MoSn2S3Se3 (R3)

This crystal was built from HfSn2S3Se3 (R3; itself made from SnS2 by substitution) by replacing Hf by Mo.

Structure relaxed by r2SCAN+rVV10 in the program VASP. Also run on that structure: the hybrid HSE06 (VASP). Relaxed separately: rev-vdW-DF2 (VASP).

Computing times, on virtual CPUs of a shared AMD EPYC server
Method | k-points | One run
r2SCAN+rVV10 (VASP) | 6×6×6 | not given
rev-vdW-DF2 (VASP) | 6×6×6 | not given
r2SCAN (VASP) | 6×6×6 | not given
TASK (VASP) | 6×6×6 | not given
HSE06 (VASP) | 6×6×6 | not given
PBEsol+DMFT (w2dynamics) | 6×6×6 | 13 min on 8 CPUs
One run is the wall time to compute the 9-atom cell from scratch, at fixed geometry with those k-points, plus any analysis of its bands, orbitals and charges, which differs between methods. HSE06 (VASP) takes its exact exchange from every second k-point along each axis. DMFT's k-points and times are for primitive cells, which can have fewer atoms, and one run covers its bands and all the iterations of its loop.

The formation energy's elemental references include the S8 molecule. HSE06 tends to make a metal's bands too wide and its moments too large, so a GGA is often nearer to measurement. The density of states is a broadened average over interpolated bands, and can be 20% or more from the value at the Fermi level itself.

The crystal is trigonal (R3). Its primitive cell in extended XYZ format, in Å:
9
Lattice="3.2652 1.8852 5.7824 -3.2652 1.8852 5.7824 0 -3.7704 5.7824" pbc="T T T"
S -1.008 -1.991 7.193
S 2.228 0.122 7.193
S -1.22 1.868 7.193
Se 1.309 -1.869 10.1
Se -2.273 -0.199 10.1
Se 0.964 2.068 10.1
Sn 0 0 11.491
Sn 0 0 5.664
Mo 0 0 0.353

Formation energy (eV/atom): r2SCAN+rVV10 gives −0.501, rev-vdW-DF2 gives −0.457
Volume per atom (Å³): r2SCAN+rVV10 gives 23.73, rev-vdW-DF2 gives 23.67
Density of states at E_F (states/eV per atom): r2SCAN+rVV10 gives 0.28, HSE06 gives 0.18, rev-vdW-DF2 gives 0.29

It has no band gap in r2SCAN+rVV10. It has none in HSE06 either. Dynamical mean-field theory (PBEsol+DMFT in w2dynamics; U = 3.2 eV and J = 0.53 eV on Mo d; a static U of 3 eV on S p and 3 eV on Se p) describes the paramagnet at 600 K. Such results depend on U and J, and some true Mott insulators stay metals. The paramagnet is a Fermi liquid. It has a mass enhancement of 1.1 and no large unscreened d moment.